Tetragonal CdHgBr4 from first principles

This crystal was modelled from CdHgI4 (P-4m2; itself made from HgI2 by substitution) by replacing I by Br.

VASP relaxed the cell in PBE+D3(BJ), with PBE PAW potentials (Br, Cd, Hg), a 450 eV cutoff, Gaussian smearing of 0.02 eV. That geometry also served for the hybrid r2SCANh (VASP). A copy was also relaxed with the machine-learned potential PET-OMat-S+D3(BJ).

Spin-orbit coupling is left out of the properties listed below, though the crystal holds Hg. The formation energy's elemental references include the Br2 molecule.

Tetragonal, P-4m2 (No. 115), with a = 4.174 Å, c = 11.402 Å
Cd 1b (1/2, 1/2, 0)
Br 2g (1/2, 0, 0.1407), 2g (0, 1/2, 0.3546)
Hg 1d (0, 0, 1/2)

Cd has 4 Br at 2.63 Å; Hg has 4 Br at 2.67 Å.

Band gap (eV): PBE+D3(BJ) gives 1.70, r2SCANh gives 2.75
Formation energy (eV/atom): PBE+D3(BJ) gives −0.813, PET-OMat-S+D3(BJ) gives −0.865
Volume per atom (Å³): PBE+D3(BJ) gives 33.10, PET-OMat-S+D3(BJ) gives 33.14
Harmonic-mean electron mass (m_e): PBE+D3(BJ) gives 0.290
Harmonic-mean hole mass (m_e): PBE+D3(BJ) gives 0.76
Mean electronic permittivity: PBE+D3(BJ) gives 4.29

In PBE+D3(BJ) the gap is direct; the valence edge is mainly Br p; the conduction edge is mainly Br p and Hg s. Local-orbital LDA in the program CP2K disagrees on the volume per atom, giving 30.70 Å³.

At 0 K, PBE+D3(BJ) finds a vibration that is very soft or unstable, though local-orbital LDA in the program CP2K finds no imaginary vibration at the zone centre.

Computing times, on virtual CPUs of a shared server
Method | k-points | One run
PBE+D3(BJ) (VASP) | 7×7×3 | not given
r2SCAN+D3(BJ) (GPAW) | 7×7×3 | 2.8 min on 2 CPUs
r2SCANh (VASP) | 4×4×2 | not given
PET-OMat-S+D3(BJ) | n/a | under 1 s on 1 CPU
One run is the wall time to compute the 6-atom cell from scratch, at fixed geometry with those k-points, plus any analysis of its bands, orbitals and charges, which differs between methods.